Relaxed structures: Au8AgSn2

In Au8AgSn2, every Sn atom was replaced by Si, In or Pb. Each began in the structure of Au8AgSn2, and the atoms and the lattice relaxed within its symmetry.

Au8AgSn2 (C2/m), relaxed in PBEsol (VASP):
{"group": "C2/m", "cell": {"a": 15.257, "b": 4.13, "c": 6.532, "beta": 104.66}, "sites": [["Ag", "2a", 0, 0, 0], ["Au", "4i", 0.041, 0.5, 0.7256], ["Au", "4i", 0.0888, 0, 0.4452], ["Au", "4i", 0.1328, 0.5, 0.1767], ["Au", "4i", 0.1758, 0, 0.9117], ["Sn", "4i", 0.2206, 0.5, 0.6555]]}
